Relaxed structures: CsRbIn2O2

One point defect at a time was put into CsRbIn2O2: In vacancy (site 2 of 2); H interstitial. The perfect cell has 36 atoms. Its lattice was held, and the atoms relaxed.

CsRbIn2O2 (Cm), relaxed in PBEsol:
{"group": "Cm", "cell": {"a": 13.904, "b": 3.564, "c": 6.476, "beta": 106.26}, "sites": [["Cs", "2a", 0.4997, 0.5, 0.0022], ["In", "2a", 0.2643, 0.5, 0.1938], ["In", "2a", 0.4568, 0, 0.4821], ["O", "2a", 0.3591, 0, 0.1479], ["O", "2a", 0.3605, 0.5, 0.5303], ["Rb", "2a", 0.2301, 0, 0.6752]]}

A neutral In vacancy (site 2 of 2) in CsRbIn2O2 (Cm), 36-atom cell, relaxed in r2SCAN:
35
Lattice="5.2171 5.3874 6.335 -5.2171 5.3874 -6.335 -8.9167 -5.3874 6.2563" pbc="T T T"
O -4.055 5.387 -3.547
In -5.339 3.726 -2.927
In -3.44 1.761 -1.245
O -4.859 3.331 -0.88
Cs -7.133 1.773 -0.064
Cs -6.893 5.387 -0.059
Rb -3.968 3.599 1.891
Rb -3.968 7.176 1.891
Rb -10.927 -1.768 2.013
Rb -10.927 1.768 2.013
Rb -3.894 0 2.051
O -6.007 -1.778 2.953
O -6.007 1.778 2.953
O 1.098 3.564 2.969
O -6.001 5.387 2.956
O 1.098 7.211 2.969
In -7.411 3.583 3.236
In -0.325 5.387 3.245
In -7.417 0 3.27
In -0.122 1.661 3.408
In -5.244 -1.79 5.027
In -5.244 1.79 5.027
In -5.269 5.387 5.035
In 1.778 3.627 5.09
O -6.641 -3.566 5.296
O -6.633 0 5.331
O -6.641 3.566 5.296
O 0.403 5.387 5.301
O 0.358 2.057 5.455
Cs -8.897 5.387 6.231
Cs -8.854 -1.82 6.28
Cs -8.854 1.82 6.28
Cs -1.916 3.614 6.271
Rb -5.669 0 8.332
In -2.194 1.805 9.571

A neutral In vacancy (site 2 of 2) in CsRbIn2O2 (Cm), 36-atom cell, relaxed in PBEsol:
35
Lattice="5.1181 5.3455 6.2336 -5.1181 5.3455 -6.2336 -8.7857 -5.3455 6.1877" pbc="T T T"
O -3.99 5.345 -3.523
In -5.281 3.695 -2.886
In -3.368 1.738 -1.217
O -4.773 3.319 -0.837
Cs -7.009 1.759 -0.042
Cs -6.778 5.345 -0.047
Rb -3.886 3.569 1.884
Rb -3.886 7.122 1.884
Rb -10.757 -1.752 2.013
Rb -3.812 0 2.042
Rb -10.757 1.752 2.013
O -5.904 -1.766 2.899
O -5.904 1.766 2.899
O 1.07 3.538 2.893
O -5.901 5.345 2.902
O 1.07 7.152 2.893
In -7.323 0 3.23
In -7.319 3.554 3.2
In -0.368 5.345 3.181
In -0.163 1.651 3.348
In -5.139 -1.774 4.981
In -5.139 1.774 4.981
In 1.75 3.608 5.017
In -5.164 5.345 4.988
O -6.548 -3.535 5.272
O -6.545 0 5.307
O -6.548 3.535 5.272
O 0.353 5.345 5.253
O 0.345 2.027 5.397
Cs -8.769 5.345 6.147
Cs -8.728 -1.806 6.199
Cs -8.728 1.806 6.199
Cs -1.891 3.586 6.192
Rb -5.594 0 8.234
In -2.201 1.791 9.433

A neutral H interstitial in CsRbIn2O2 (Cm), 36-atom cell, spin-polarized, relaxed in r2SCAN:
37
Lattice="5.2171 5.3874 6.335 -5.2171 5.3874 -6.335 -8.9167 -5.3874 6.2563" pbc="T T T"
O -4.119 5.387 -3.305
In -5.528 3.585 -3.039
In -3.403 1.787 -1.223
In -3.399 5.387 -1.224
O -4.788 3.587 -0.967
Cs -14.084 0 -0.057
Cs -7.039 5.387 -0.057
Cs -7.085 1.777 -0.036
H -9.694 0 0.374
Rb -3.845 0 2.027
Rb -3.839 3.592 2.005
Rb -3.839 7.183 2.005
Rb -10.892 -1.799 2.078
Rb -10.892 1.799 2.078
O -6.026 5.387 2.918
O -5.939 -1.799 2.983
O -5.939 1.799 2.983
O 1.111 3.59 3.022
O 1.111 7.185 3.022
In -7.378 3.572 3.247
In -7.35 0 3.292
In -0.311 1.802 3.296
In -0.313 5.387 3.279
In -5.248 5.387 4.992
In -5.192 -1.815 5.056
In -5.192 1.815 5.056
In 1.815 3.6 5.112
O -6.554 -3.641 5.302
O -6.554 3.641 5.302
O -6.553 0 5.353
O 0.429 1.8 5.368
O 0.415 5.387 5.358
Cs -8.867 -1.801 6.263
Cs -8.867 1.801 6.263
Cs -1.868 3.611 6.299
Rb -5.702 0 8.335
In -2.161 1.815 9.582

A neutral H interstitial in CsRbIn2O2 (Cm), 36-atom cell, spin-polarized, relaxed in PBEsol:
37
Lattice="5.1181 5.3455 6.2336 -5.1181 5.3455 -6.2336 -8.7857 -5.3455 6.1877" pbc="T T T"
O -4.045 5.345 -3.285
In -5.463 3.558 -2.997
In -3.322 1.775 -1.194
In -3.317 5.345 -1.197
O -4.719 3.562 -0.915
Cs -13.872 0 -0.027
Cs -6.964 1.763 -0.023
Cs -6.924 5.345 -0.046
H -9.438 0 0.406
Rb -3.784 0 2.008
Rb -3.77 3.562 1.988
Rb -3.77 7.129 1.988
Rb -10.718 -1.781 2.064
Rb -10.718 1.781 2.064
O -5.849 -1.784 2.926
O -5.849 1.784 2.926
O 1.086 3.56 2.944
O -5.914 5.345 2.882
O 1.086 7.131 2.944
In -7.27 0 3.246
In -0.345 1.788 3.237
In -7.292 3.544 3.211
In -0.348 5.345 3.22
In -5.099 -1.799 5.006
In -5.099 1.799 5.006
In 1.796 3.571 5.039
In -5.162 5.345 4.956
O -6.478 -3.613 5.284
O -6.473 0 5.32
O 0.399 1.783 5.319
O -6.478 3.613 5.284
O 0.384 5.345 5.308
Cs -8.74 -1.788 6.192
Cs -8.74 1.788 6.192
Cs -1.846 3.582 6.211
Rb -5.621 0 8.235
In -2.174 1.801 9.444
